Relaxed structures: W4S7Se

The amount of P in W4S7Se was varied, by putting it in place of one S atom (site 2 of 7) in cells of 24 and 12 atoms. In each cell the atoms and the lattice relaxed.

P substituting for S (site 2 of 7) in W4S7Se (Pm), 7.14% P, relaxed in PBE+D3(BJ) (VASP):
24
Lattice="-5.5073 3.1813 -0.0075 5.5073 3.1813 0.0075 -0.0169 -3.1813 -12.0314" pbc="T T T"
Se -4.587 -0.009 -10.738
Se 0.921 0.009 -10.731
S -1.846 -1.591 -10.566
S -1.84 1.591 -10.562
W -0.937 -0.002 -9.004
W -3.665 1.591 -9.005
W 1.844 1.591 -8.992
W -0.937 3.183 -9.004
S 0.906 -0.001 -7.453
S 0.906 3.183 -7.453
S -1.84 1.591 -7.434
S 3.669 1.591 -7.423
S -0.934 -0.012 -4.562
S -3.681 1.591 -4.57
S 1.84 1.591 -4.559
S -0.934 3.193 -4.562
W 0.908 -0.004 -3
W -1.851 1.591 -3.002
W 3.661 1.591 -2.993
W 0.908 3.185 -3
S 1.82 1.591 -1.452
S -0.931 3.178 -1.449
S 4.576 3.184 -1.442
P 1.822 4.772 -1.418

P substituting for S (site 2 of 7) in W4S7Se (Pm), 14.3% P, relaxed in PBE+D3(BJ) (VASP):
12
Lattice="0 -3.1807 0 -5.5117 0 -0.021 -0.0472 0 -11.9653" pbc="T T T"
Se -4.591 0 -10.714
S -1.859 -1.59 -10.529
W -3.68 -1.59 -8.967
W -0.948 0 -8.969
S -1.856 -1.59 -7.399
S -4.623 0 -7.43
S -3.688 -1.59 -4.557
S -0.954 0 -4.543
W -1.871 -1.59 -2.978
W -4.617 0 -2.995
P -3.713 -1.59 -1.406
S -0.954 0 -1.429
